Computed properties of Zn4HfGeO8 (C2/m)

Zn4HfGeO8 was built from Zn4SnGeO8 (C2/m; itself made from Zn2SnO4 by substitution) by replacing Sn by Hf.

Method
VASP relaxed the cell in HSE06, with PBE PAW potentials (O, Zn, Ge_d, Hf_pv), a 520 eV cutoff, Gaussian smearing of 0.02 eV, 25% exact exchange screened at 0.2 1/Å, and energies, forces and stresses corrected to twice the k-points along each axis by r2SCAN's change. A copy was also relaxed with r2SCAN (VASP) and the machine-learned potential SevenNet-l3i5+D3(BJ).

Computing times, on virtual CPUs of a shared Intel Xeon server
Method | k-points | One run
HSE06 (VASP) | 2×2×2 | 7 min on 6 CPUs
r2SCAN (VASP) | 5×5×5 | 4.7 min on 8 CPUs
mBJ (VASP) | 5×5×5 | 3.3 min on 4 CPUs
HSE06+BSE (VASP) | 5×5×5 | 38 min on 16 CPUs
SevenNet-l3i5+D3(BJ) | n/a | 1 s on 1 CPU
One run is the wall time to compute the 14-atom cell from scratch, at fixed geometry with those k-points, plus any analysis of its bands, orbitals and charges, which differs between methods. Semilocal runs correct the energies, forces and stresses of HSE06 (VASP) for a coarse k-mesh, and a single run's time leaves them out. The time of a method with +BSE in its name includes its semilocal bands and screening, but not the run whose gap it borrows.

Optical values are for the mean permittivity over polarisations, from direct transitions, broadened by 0.1 eV or more, and lack excitons, local fields and phonons. They have a k-mesh of their own (8×8×8), which can leave them a few per cent off. For HSE06 they come from its own bands, often on a coarser mesh. The onset of absorption is not the band gap. In tests on known crystals, it was typically 23% too low in PBEsol and 8% too low in r2SCAN, but 9% too high with the hybrid HSE06. The HSE06 k-mesh is coarse, which can put its gap about 0.1 eV off.

Structure
The crystal is monoclinic (C2/m). Its primitive cell in fractional coordinates:
a, b, c = 6.094, 6.094, 6.081 Å; α, β, γ = 120.63°, 120.63°, 58.56°
O 0.2829 0.2829 0.7914
O 0.2647 0.2647 0.2436
O 0.2775 0.7265 0.2384
O 0.7265 0.2775 0.2384
O 0.2735 0.7225 0.7616
O 0.7225 0.2735 0.7616
O 0.7353 0.7353 0.7564
O 0.7171 0.7171 0.2086
Zn 0.8607 0.8607 0.6199
Zn 0.1393 0.1393 0.3801
Zn 0 0.5 0
Zn 0.5 0 0
Ge 0.5 0.5 0
Hf 0.5 0.5 0.5

Stability
At 0 K, SevenNet-l3i5+D3(BJ) finds no imaginary vibration at the zone centre.

Properties
Band gap (eV): HSE06 gives 3.27, r2SCAN gives 1.99
Formation energy (eV/atom): HSE06 gives −2.014, r2SCAN gives −2.130, SevenNet-l3i5+D3(BJ) gives −1.920
Volume per atom (Å³): HSE06 gives 11.17, r2SCAN gives 11.12, SevenNet-l3i5+D3(BJ) gives 11.34
Onset of strong absorption (10 per μm), in eV: HSE06 gives 5.50, r2SCAN gives 4.57

In HSE06 the gap is indirect; the valence edge is mainly O p and Zn d; the conduction edge is mainly O s, Zn s and Ge s. Excitons were added by the Bethe-Salpeter equation (HSE06+BSE, in VASP), on r2SCAN bands moved rigidly to the gap of HSE06. The equation's k-mesh and limited bands can put its refractive index 5% off, or 10% near the absorption edge. HSE06's gap is often 1 to 3 eV too narrow in a wide-gap crystal, and about 1 eV in a thin film, which puts the excitons too low by as much, and an index up to 15% too high. In HSE06+BSE, the mean refractive index at 589 nm is 2.05.